Relaxed structures: GaAlGeO5

One point defect at a time was put into GaAlGeO5: Al vacancy (5-fold site); Ge-on-Ga antisite (6-fold site). The perfect cell has 32 atoms. Its lattice was held, and the atoms relaxed.

A neutral Al vacancy (5-fold site) in GaAlGeO5 (Pc), 32-atom cell, spin-polarized, relaxed in PBE:
31
Lattice="5.8253 0 0.0001 0 8.1402 0 0.0001 0 8.2689" pbc="T T T"
Ga 4.376 6.13 0.046
O 2.627 2.707 0.859
O 1.468 8 0.921
Al 2.958 0.916 1.09
O 2.852 5.519 1.131
O 0.083 5.617 1.221
O 4.418 7.924 1.155
Ge 2.847 3.985 2.045
Ge 0.109 8.084 2.107
O 4.366 3.728 2.917
O 2.99 1.384 2.964
O 0.012 1.466 3.029
Ga 5.825 4.991 3.048
O 1.512 3.898 3.195
O 0.537 6.827 3.282
Al 4.356 2.092 4.119
Ga 1.462 2.032 4.254
O 5.196 5.229 4.84
O 4.169 0.299 4.852
O 2.977 2.733 5.209
O 1.38 0.384 5.307
O 5.739 2.832 5.254
Ge 2.911 0.056 6.115
Ge 5.769 4.429 6.334
Ga 2.937 3.066 7.082
O 0.02 6.296 7.116
O 2.887 6.706 7.131
O 1.497 4.297 7.218
O 3.221 1.192 7.463
O 4.41 4.158 7.469
Al 1.471 6.102 8.239

A neutral Ge-on-Ga antisite (6-fold site) in GaAlGeO5 (Pc), 32-atom cell, relaxed in PBE:
32
Lattice="5.8253 0 0.0001 0 8.1402 0 0.0001 0 8.2689" pbc="T T T"
O 2.756 2.785 0.854
O 1.467 7.988 1.03
O 4.359 7.982 1.032
Al 2.912 0.968 1.135
O 0.062 5.598 1.126
O 2.862 5.55 1.107
Ge 5.824 8.084 2.026
Ge 2.896 4.054 2.061
O 3.007 1.381 2.979
O 5.765 1.484 2.952
O 4.353 3.834 3.05
Ga 5.81 5.068 2.985
O 1.512 3.95 3.172
O 0.049 6.952 3.371
Ge 1.541 2.005 4.114
Al 4.369 2.01 4.105
O 5.671 5.344 4.973
O 1.484 0.108 5.197
O 4.397 0.158 5.177
O 3 2.584 5.245
O 5.75 2.596 5.274
Al 0.004 7.154 5.294
Ge 2.948 0.017 6.191
Ge 5.772 4.113 6.223
Ga 2.893 3.093 7.138
O 2.885 6.647 7.134
O 0.066 6.731 7.108
O 1.422 4.302 7.198
O 4.395 4.23 7.337
O 2.954 1.204 7.49
Al 1.427 6.131 8.239
Ga 4.419 6.137 8.257
